Relaxed structures: In3Te4

Shear strain was applied to In3Te4 between [11-20] and [0001]. The strain is the decrease of the right angle between them, in hundredths of a radian. Only the atoms relaxed in the strained cells.

In3Te4 (R-3m), +2.25% shear strain between [11-20] and [0001], relaxed in r2SCAN+D3(BJ):
{"group": "P-1", "cell": {"a": 4.27, "b": 4.27, "c": 13.922, "alpha": 81.82, "beta": 89.36, "gamma": 60.0}, "sites": [["In", "1a", 0, 0, 0], ["In", "2i", 0.4174, 0.1559, 0.2768], ["Te", "2i", 0.1131, 0.758, 0.3829], ["Te", "2i", 0.297, 0.412, 0.8726]]}

In3Te4 (R-3m), +2.25% shear strain between [11-20] and [0001], relaxed in rVV10:
{"group": "P-1", "cell": {"a": 4.379, "b": 4.379, "c": 13.854, "alpha": 89.36, "beta": 81.55, "gamma": 60.0}, "sites": [["In", "1a", 0, 0, 0], ["In", "2i", 0.148, 0.4234, 0.2838], ["Te", "2i", 0.2525, 0.8793, 0.6069], ["Te", "2i", 0.4146, 0.2956, 0.8691]]}

In3Te4 (R-3m), +2.25% shear strain between [11-20] and [0001], relaxed in HSE06+D3(BJ):
{"group": "P-1", "cell": {"a": 4.226, "b": 4.226, "c": 13.318, "alpha": 81.51, "beta": 89.36, "gamma": 60.0}, "sites": [["In", "1a", 0, 0, 0], ["In", "2i", 0.4216, 0.1499, 0.2822], ["Te", "2i", 0.1194, 0.7485, 0.3923], ["Te", "2i", 0.2952, 0.4152, 0.8692]]}

In3Te4 (R-3m), +4.5% shear strain between [11-20] and [0001], relaxed in r2SCAN+D3(BJ):
{"group": "P-1", "cell": {"a": 4.271, "b": 4.271, "c": 13.876, "alpha": 82.44, "beta": 88.72, "gamma": 60.01}, "sites": [["In", "1a", 0, 0, 0], ["In", "2i", 0.4064, 0.1638, 0.2766], ["Te", "2i", 0.0955, 0.772, 0.3826], ["Te", "2i", 0.3047, 0.4054, 0.8728]]}

In3Te4 (R-3m), +4.5% shear strain between [11-20] and [0001], relaxed in rVV10:
{"group": "P-1", "cell": {"a": 4.379, "b": 4.379, "c": 13.808, "alpha": 88.73, "beta": 82.16, "gamma": 60.01}, "sites": [["In", "1a", 0, 0, 0], ["In", "2i", 0.1517, 0.4185, 0.2839], ["Te", "2i", 0.2432, 0.8906, 0.6067], ["Te", "2i", 0.4084, 0.3024, 0.8692]]}

In3Te4 (R-3m), +4.5% shear strain between [11-20] and [0001], relaxed in HSE06+D3(BJ):
{"group": "P-1", "cell": {"a": 4.227, "b": 4.227, "c": 13.274, "alpha": 82.13, "beta": 88.73, "gamma": 60.01}, "sites": [["In", "1a", 0, 0, 0], ["In", "2i", 0.4161, 0.1534, 0.282], ["Te", "2i", 0.1079, 0.7574, 0.3921], ["Te", "2i", 0.3013, 0.4097, 0.8693]]}

In3Te4 (R-3m), +6.75% shear strain between [11-20] and [0001], relaxed in r2SCAN+D3(BJ):
{"group": "P-1", "cell": {"a": 4.271, "b": 4.271, "c": 13.833, "alpha": 83.06, "beta": 88.08, "gamma": 60.03}, "sites": [["In", "1a", 0, 0, 0], ["In", "2i", 0.3905, 0.1727, 0.2764], ["Te", "2i", 0.0725, 0.787, 0.3824], ["Te", "2i", 0.3126, 0.3992, 0.8729]]}

In3Te4 (R-3m), +6.75% shear strain between [11-20] and [0001], relaxed in rVV10:
{"group": "P-1", "cell": {"a": 4.38, "b": 4.38, "c": 13.763, "alpha": 88.08, "beta": 82.78, "gamma": 60.03}, "sites": [["In", "1a", 0, 0, 0], ["In", "2i", 0.1567, 0.4093, 0.2838], ["Te", "2i", 0.2326, 0.9062, 0.6068], ["Te", "2i", 0.4018, 0.3092, 0.8694]]}

In3Te4 (R-3m), +6.75% shear strain between [11-20] and [0001], relaxed in HSE06+D3(BJ):
{"group": "P-1", "cell": {"a": 4.227, "b": 4.227, "c": 13.231, "alpha": 82.75, "beta": 88.08, "gamma": 60.03}, "sites": [["In", "1a", 0, 0, 0], ["In", "2i", 0.4072, 0.1577, 0.2819], ["Te", "2i", 0.0929, 0.7669, 0.3919], ["Te", "2i", 0.3078, 0.4041, 0.8695]]}
